Relaxed structures: Sn2STe

Hydrostatic pressure was applied to Sn2STe. The atoms and the lattice relaxed at each pressure.

Sn2STe (P4/mmm), unstable to distortion according to a learned potential, relaxed in RPBE (VASP):
{"group": "P4/mmm", "cell": {"a": 4.398, "c": 6.265}, "sites": [["S", "1a", 0, 0, 0], ["Sn", "1b", 0, 0, 0.5], ["Sn", "1c", 0.5, 0.5, 0], ["Te", "1d", 0.5, 0.5, 0.5]]}

Sn2STe (P4/mmm), unstable to distortion according to a learned potential, relaxed in PBEsol (CP2K):
{"group": "P4/mmm", "cell": {"a": 4.33, "c": 6.161}, "sites": [["S", "1a", 0, 0, 0], ["Sn", "1b", 0, 0, 0.5], ["Sn", "1c", 0.5, 0.5, 0], ["Te", "1d", 0.5, 0.5, 0.5]]}

Sn2STe (P4/mmm), at 0.5 GPa, relaxed in PBE (our DFT code):
{"group": "P4/mmm", "cell": {"a": 4.334, "c": 6.169}, "sites": [["S", "1a", 0, 0, 0], ["Sn", "1b", 0, 0, 0.5], ["Sn", "1c", 0.5, 0.5, 0], ["Te", "1d", 0.5, 0.5, 0.5]]}

Sn2STe (P4/mmm), at 0.5 GPa, relaxed in RPBE (VASP):
{"group": "P4/mmm", "cell": {"a": 4.381, "c": 6.24}, "sites": [["S", "1a", 0, 0, 0], ["Sn", "1b", 0, 0, 0.5], ["Sn", "1c", 0.5, 0.5, 0], ["Te", "1d", 0.5, 0.5, 0.5]]}

Sn2STe (P4/mmm), at 0.5 GPa, relaxed in r2SCAN (our DFT code):
{"group": "P4/mmm", "cell": {"a": 4.308, "c": 6.129}, "sites": [["S", "1a", 0, 0, 0], ["Sn", "1b", 0, 0, 0.5], ["Sn", "1c", 0.5, 0.5, 0], ["Te", "1d", 0.5, 0.5, 0.5]]}

Sn2STe (P4/mmm), at 0.5 GPa, relaxed in PBEsol (CP2K):
{"group": "P4/mmm", "cell": {"a": 4.314, "c": 6.136}, "sites": [["S", "1a", 0, 0, 0], ["Sn", "1b", 0, 0, 0.5], ["Sn", "1c", 0.5, 0.5, 0], ["Te", "1d", 0.5, 0.5, 0.5]]}

Sn2STe (P4/mmm), at 1 GPa, relaxed in PBE (our DFT code):
{"group": "P4/mmm", "cell": {"a": 4.319, "c": 6.147}, "sites": [["S", "1a", 0, 0, 0], ["Sn", "1b", 0, 0, 0.5], ["Sn", "1c", 0.5, 0.5, 0], ["Te", "1d", 0.5, 0.5, 0.5]]}

Sn2STe (P4/mmm), at 1 GPa, relaxed in RPBE (VASP):
{"group": "P4/mmm", "cell": {"a": 4.364, "c": 6.215}, "sites": [["S", "1a", 0, 0, 0], ["Sn", "1b", 0, 0, 0.5], ["Sn", "1c", 0.5, 0.5, 0], ["Te", "1d", 0.5, 0.5, 0.5]]}

Sn2STe (P4/mmm), at 1 GPa, relaxed in r2SCAN (our DFT code):
{"group": "P4/mmm", "cell": {"a": 4.294, "c": 6.107}, "sites": [["S", "1a", 0, 0, 0], ["Sn", "1b", 0, 0, 0.5], ["Sn", "1c", 0.5, 0.5, 0], ["Te", "1d", 0.5, 0.5, 0.5]]}

Sn2STe (P4/mmm), at 1 GPa, relaxed in PBEsol (CP2K):
{"group": "P4/mmm", "cell": {"a": 4.3, "c": 6.116}, "sites": [["S", "1a", 0, 0, 0], ["Sn", "1b", 0, 0, 0.5], ["Sn", "1c", 0.5, 0.5, 0], ["Te", "1d", 0.5, 0.5, 0.5]]}

Sn2STe (P4/mmm), at 2 GPa, relaxed in PBE (our DFT code):
{"group": "P4/mmm", "cell": {"a": 4.288, "c": 6.1}, "sites": [["S", "1a", 0, 0, 0], ["Sn", "1b", 0, 0, 0.5], ["Sn", "1c", 0.5, 0.5, 0], ["Te", "1d", 0.5, 0.5, 0.5]]}

Sn2STe (P4/mmm), at 2 GPa, relaxed in RPBE (VASP):
{"group": "P4/mmm", "cell": {"a": 4.334, "c": 6.17}, "sites": [["S", "1a", 0, 0, 0], ["Sn", "1b", 0, 0, 0.5], ["Sn", "1c", 0.5, 0.5, 0], ["Te", "1d", 0.5, 0.5, 0.5]]}

Sn2STe (P4/mmm), at 2 GPa, relaxed in r2SCAN (our DFT code):
{"group": "P4/mmm", "cell": {"a": 4.265, "c": 6.065}, "sites": [["S", "1a", 0, 0, 0], ["Sn", "1b", 0, 0, 0.5], ["Sn", "1c", 0.5, 0.5, 0], ["Te", "1d", 0.5, 0.5, 0.5]]}

Sn2STe (P4/mmm), at 2 GPa, relaxed in PBEsol (CP2K):
{"group": "P4/mmm", "cell": {"a": 4.275, "c": 6.078}, "sites": [["S", "1a", 0, 0, 0], ["Sn", "1b", 0, 0, 0.5], ["Sn", "1c", 0.5, 0.5, 0], ["Te", "1d", 0.5, 0.5, 0.5]]}
